Orthorhombic CdTiO2Cl2 from first principles

The starting structure is that of CrOCl (Pmmn), with Cr replaced by equal parts of Cd and Ti in one ordered arrangement.

We optimised the atoms and lattice with plane-wave PBE+D3(BJ) in VASP, keeping the symmetry. We then ran G0W0@PBE (ABINIT) on the result. For comparison we relaxed it with the machine-learned potential MACE-MPA-0+D3(BJ).

Computing times, on virtual CPUs of a shared server
Method | k-points | One run
PBE+D3(BJ) (VASP) | 7×7×3 | not given
MS2 (GPAW) | 7×7×3 | 3.7 min on 2 CPUs
PBEsol0 (VASP) | 4×4×2 | not given
G0W0@PBE (ABINIT) | 3×3×1 | not given
MACE-MPA-0+D3(BJ) | n/a | under 1 s on 1 CPU
One run is the wall time to compute the 6-atom cell from scratch, at fixed geometry with those k-points, plus any analysis of its bands, orbitals and charges, which differs between methods.

A machine-learned potential finds that this structure, once disturbed, distorts and gains at least 22 meV per atom. The G0W0@PBE k-mesh misses a band edge, which was reached by a step of 0.24 eV along the PBE+D3(BJ) bands.

{"space_group": "Pmm2 (No. 25)", "abc_angstrom": [3.395, 3.757, 8.537], "angles": [90, 90, 90], "sites": [["O", "1c", 0.5, 0, 0.9114], ["O", "1b", 0, 0.5, 0.0118], ["Cl", "1b", 0, 0.5, 0.6746], ["Cl", "1c", 0.5, 0, 0.3641], ["Ti", "1d", 0.5, 0.5, 0.8836], ["Cd", "1a", 0, 0, 0.1546]]}

Property | PBE+D3(BJ) | G0W0@PBE | MACE-MPA-0+D3(BJ)
Band gap (eV) | 2.17 | 4.17 | n/a
Formation energy (eV/atom) | −1.899 | n/a | −2.020
Volume per atom (Å³) | 18.15 | n/a | 18.49
Highest TO phonon at Γ (cm⁻¹) | 517 | n/a | 497

In PBE+D3(BJ) the gap is nearly direct; the valence edge is mainly Cl p; the conduction edge is mainly Ti d.

At 0 K, PBE+D3(BJ) finds it unstable, with imaginary vibration at the zone centre (down to 131i cm⁻¹).